Relaxed structures: Mo2SSeTe2

In Mo2SSeTe2, one S atom in 4 was replaced by P or Bi. All runs used one cell of 24 atoms, in which the atoms and the lattice relaxed.

P substituting for S in Mo2SSeTe2 (P3m1), 1 in 4, relaxed in PBE+D3(BJ) (GPAW):
{"group": "P3m1", "cell": {"a": 6.7, "c": 12.831}, "sites": [["Mo", "1a", 0, 0, 0.7387], ["Mo", "1c", "2/3", "1/3", 0.2552], ["Mo", "3d", 0.0004, 0.5002, 0.7396], ["Mo", "3d", 0.1672, 0.3345, 0.2558], ["P", "1c", "2/3", "1/3", 0.6236], ["S", "3d", 0.1672, 0.3344, 0.6251], ["Se", "1c", "2/3", "1/3", 0.8687], ["Se", "3d", 0.1654, 0.3307, 0.8694], ["Te", "1a", 0, 0, 0.1104], ["Te", "1a", 0, 0, 0.4006], ["Te", "3d", 0.0002, 0.5001, 0.1095], ["Te", "3d", 0.501, 0.0019, 0.4015]]}

Bi substituting for S in Mo2SSeTe2 (P3m1), 1 in 4, relaxed in PBE+D3(BJ) (GPAW):
{"group": "P3m1", "cell": {"a": 6.752, "c": 13.08}, "sites": [["Bi", "1c", "2/3", "1/3", 0.6001], ["Mo", "1a", 0, 0, 0.746], ["Mo", "1c", "2/3", "1/3", 0.2513], ["Mo", "3d", 0.0121, 0.5061, 0.7491], ["Mo", "3d", 0.1652, 0.3304, 0.2505], ["S", "3d", 0.1675, 0.335, 0.6353], ["Se", "1c", "2/3", "1/3", 0.8674], ["Se", "3d", 0.1645, 0.329, 0.8757], ["Te", "1a", 0, 0, 0.1073], ["Te", "1a", 0, 0, 0.3953], ["Te", "3d", 0.0019, 0.5009, 0.3917], ["Te", "3d", 0.5002, 0.0004, 0.1085]]}
